Relaxed structures: HfTeS2

One point defect at a time was put into HfTeS2: Te vacancy; Hf vacancy. The perfect cell has 32 atoms. Its lattice was held, and the atoms relaxed.

HfTeS2 (P21/m), relaxed in r2SCAN+D3(BJ) (VASP):
{"group": "P2_1/m", "cell": {"a": 5.072, "b": 3.728, "c": 9.804, "beta": 102.49}, "sites": [["Hf", "2e", 0.3104, 0.75, 0.6442], ["S", "2e", 0.2278, 0.25, 0.4563], ["S", "2e", 0.3964, 0.75, 0.2135], ["Te", "2e", 0.1476, 0.25, 0.8467]]}

A neutral Te vacancy in HfTeS2 (P21/m), 32-atom cell, relaxed in r2SCAN+D3(BJ) (VASP):
31
Lattice="-5.066 7.4561 0.256 -5.066 -7.4561 0.256 3.4309 0 9.4108" pbc="T T T"
Te -1.039 -1.043 1.528
Te -6.039 -4.66 1.822
Te -6.105 -0.821 1.784
S -2.571 -4.66 2.027
S -3.349 2.796 2.1
S -3.432 -0.943 2.233
S -8.498 -0.921 2.489
Hf -2.172 0.943 3.495
Hf -2.172 4.649 3.495
Hf -2.209 -2.797 3.591
Hf -7.275 0.933 3.847
S 0.389 0.948 4.348
S -4.677 -2.812 4.604
S -4.708 0.972 4.581
S -4.708 4.621 4.581
S -2.076 -0.878 5.341
S -2.078 2.796 5.302
S -2.091 -4.66 5.389
S -7.142 -0.986 5.596
Hf 0.483 -0.942 6.15
Hf -4.577 -4.66 6.43
Hf -4.583 -0.922 6.406
Hf -4.591 2.796 6.422
S 1.734 0.907 7.46
S -3.332 -2.771 7.716
S -3.335 0.944 7.708
S -3.335 4.648 7.708
Te -0.666 -2.791 8.165
Te -0.669 0.93 8.153
Te -0.669 4.662 8.153
Te -5.732 0.927 8.421

A neutral Te vacancy in HfTeS2 (P21/m), 32-atom cell, relaxed in PBE+D3(BJ) (GPAW):
31
Lattice="-5.0474 7.4145 0.2372 -5.0474 -7.4145 0.2372 3.4437 0 9.225" pbc="T T T"
Te -0.953 -1.032 1.435
Te -5.934 -4.634 1.72
Te -6 -0.822 1.673
S -2.613 -4.634 1.892
S -3.303 2.78 1.964
S -3.411 -0.93 2.113
S -8.458 -0.923 2.35
Hf -2.139 0.941 3.384
Hf -2.139 4.62 3.384
Hf -2.179 -2.776 3.473
Hf -7.226 0.923 3.711
S 0.406 0.939 4.237
S -4.667 0.967 4.444
S -4.667 4.594 4.444
S -4.642 -2.793 4.474
S -2.059 -0.876 5.248
S -2.058 2.78 5.214
S -2.067 -4.634 5.285
S -7.106 -0.977 5.485
Hf 0.49 -0.938 6.053
Hf -4.551 -4.634 6.313
Hf -4.557 -0.915 6.29
Hf -4.561 2.78 6.308
S 1.749 0.904 7.374
S -3.299 -2.758 7.611
S -3.301 0.938 7.606
S -3.301 4.623 7.606
Te -0.715 0.926 8.043
Te -0.715 4.635 8.043
Te -0.714 -2.777 8.054
Te -5.761 0.923 8.292

A neutral Hf vacancy in HfTeS2 (P21/m), 32-atom cell, relaxed in r2SCAN+D3(BJ) (VASP):
31
Lattice="-5.066 7.4561 0.256 -5.066 -7.4561 0.256 3.4309 0 9.4108" pbc="T T T"
Te -0.956 -1.028 1.372
Te -6.022 -0.836 1.628
Te -6.063 -4.66 1.702
Te -6.083 2.796 1.737
S -3.378 -4.66 2.198
S -3.263 -0.898 2.168
S -3.355 2.796 2.177
S -8.329 -0.966 2.424
Hf -2.187 -2.835 3.638
Hf -2.088 0.976 3.587
Hf -2.088 4.616 3.587
Hf -7.253 0.971 3.894
S 0.396 0.838 4.282
S -4.67 -2.702 4.538
S -4.683 0.9 4.551
S -4.683 4.692 4.551
S -2.073 -0.911 5.34
S -2.147 2.796 5.297
S -2.05 -4.66 5.361
S -7.138 -0.953 5.595
Hf 0.482 -0.897 6.08
Hf -4.584 -0.967 6.336
Hf -4.611 2.796 6.293
S 1.692 0.56 7.718
S -3.38 1.003 7.687
S -3.38 4.589 7.687
S -3.374 -2.424 7.974
Te -0.625 -2.73 8.176
Te -0.54 1.206 8.164
Te -0.54 4.386 8.164
Te -5.691 0.866 8.432

A neutral Hf vacancy in HfTeS2 (P21/m), 32-atom cell, relaxed in PBE+D3(BJ) (GPAW):
31
Lattice="-5.0474 7.4145 0.2372 -5.0474 -7.4145 0.2372 3.4437 0 9.225" pbc="T T T"
Te -0.884 -1.009 1.273
Te -5.932 -0.845 1.51
Te -5.949 -4.634 1.607
Te -5.964 2.78 1.647
S -3.235 -0.9 2.045
S -3.356 -4.634 2.078
S -3.334 2.78 2.068
S -8.282 -0.954 2.282
Hf -2.151 -2.824 3.514
Hf -2.06 0.966 3.47
Hf -2.06 4.595 3.47
Hf -7.198 0.97 3.751
S 0.416 0.838 4.17
S -4.632 -2.691 4.407
S -4.638 0.887 4.416
S -4.638 4.674 4.416
S -2.058 -0.915 5.248
S -2.102 2.78 5.221
S -2.054 -4.634 5.277
S -7.105 -0.939 5.485
Hf 0.482 -0.885 5.996
Hf -4.565 -0.969 6.233
Hf -4.589 2.78 6.159
S 1.684 0.601 7.636
S -3.36 0.997 7.581
S -3.36 4.564 7.581
S -3.363 -2.454 7.874
Te -0.659 -2.744 8.064
Te -0.623 1.1 8.063
Te -0.623 4.461 8.063
Te -5.707 0.89 8.302
